Crystal record: CaFe2HfO6 (R3)

CaFe2HfO6 was derived from CaBi2HfO6 (R3) by replacing Bi by Fe.

How was it computed?
The geometry is from HSE06 (our DFT code, 420 eV cutoff) under symmetry constraints. Single-point runs followed with PBEsol+SOC (VASP). Values from r2SCAN (our DFT code) follow a separate relaxation.

Computing times, on virtual CPUs of a shared AMD EPYC server
Method | k-points | One run
HSE06 (our DFT code) | 3×3×3 | 84 s on 1 CPU
r2SCAN (our DFT code) | 7×7×7 | 2.3 min on 1 CPU
PBEsol+SOC (VASP) | 7×7×7 | not given
r2SCAN+rVV10 (our DFT code) | 7×7×7 | 1.7 min on 1 CPU
MS-B86bl (VASP) | 7×7×7 | not given
HSE06+BSE (VASP) | 6×6×6 | not given
PBEsol+DMFT (w2dynamics) | 8×8×8 | not given
One run is the wall time to compute the 10-atom cell from scratch, at fixed geometry with those k-points, plus any analysis of its bands, orbitals and charges, which differs between methods. Semilocal runs correct the energies, forces and stresses of HSE06 (our DFT code) for a coarse k-mesh, and a single run's time leaves them out. The time of a method with +BSE in its name includes its semilocal bands and screening, but not the run whose gap it borrows. DMFT's k-points and times are for primitive cells, which can have fewer atoms, and one run covers its bands and all the iterations of its loop.

The HSE06 k-mesh is coarse, which can put its gap about 0.05 eV off. Bulk CaFe2HfO6 was computed with parallel spins. At its relaxed geometry under PBEsol, the lower of two antiparallel starts ends about 30 meV per magnetic atom lower, so the moment, gap and stability given are not the ground state's. That test may not hold for HSE06, which finds much larger moments.

Where are the atoms?
{"space_group": "R3 (No. 146, hexagonal axes)", "abc_angstrom": [5.336, 5.336, 14.109], "angles": [90, 90, 120], "sites": [["O", "9b", 0.327, 0.0212, 0.1138], ["O", "9b", 0.2729, 0.3563, 0.2748], ["Ca", "3a", 0, 0, 0.9902], ["Hf", "3a", 0, 0, 0.503], ["Fe", "3a", 0, 0, 0.2137], ["Fe", "3a", 0, 0, 0.7158]]}

What does the calculation predict?
Band gap (eV): HSE06 gives 2.86, r2SCAN gives 0.98
Formation energy (eV/atom): HSE06 gives −2.531, r2SCAN gives −2.564
Spin moment per atom (μB): HSE06 gives 1.00, r2SCAN gives 1.00, PBEsol+SOC gives 0.91
Volume per atom (Å³): HSE06 gives 11.60, r2SCAN gives 11.64

PBEsol in our DFT code disagrees on the band gap, giving 0.00 eV. LDA in the program GPAW has no result, as it didn't converge within the allowed steps. Dynamical mean-field theory (PBEsol+DMFT in w2dynamics; U = 7.2 eV and J = 0.82 eV on Fe d; a static U of 8 eV on O p) describes the paramagnet at 600 K. Such results depend on U and J, and a gap is typically 0.6 eV off. The paramagnet is an insulator, whose states are 39% Fe d just below the gap and 90% just above. It has a gap of about 3.8 eV and unscreened d moments of up to 4.7 μB. Excitons were added by the Bethe-Salpeter equation (HSE06+BSE, in VASP), on r2SCAN bands moved rigidly to the gap of HSE06. In tests, such excitons' binding energies lay 10 to 90% above those of published calculations. The ions are held still. In a polar crystal their screening weakens the real binding, at times severalfold if it is well under 1 eV. In a magnet the binding energy is rough, and excitons that flip a spin are left out. The equation's k-mesh and limited bands can put its refractive index 5% off, or 10% near the absorption edge. HSE06's gap is often 1 to 3 eV too narrow in a wide-gap crystal, and about 1 eV in a thin film, which puts the excitons too low by as much, and an index up to 15% too high. In HSE06+BSE, the lowest direct exciton's binding energy is 0.68 eV, the lowest bright exciton's energy is 3.61 eV and the mean refractive index at 589 nm is 2.23. The binding energy counts from the smallest direct gap, and that exciton is bright.

What is known of its stability?
At 0 K, HSE06 finds no imaginary vibration at the zone centre.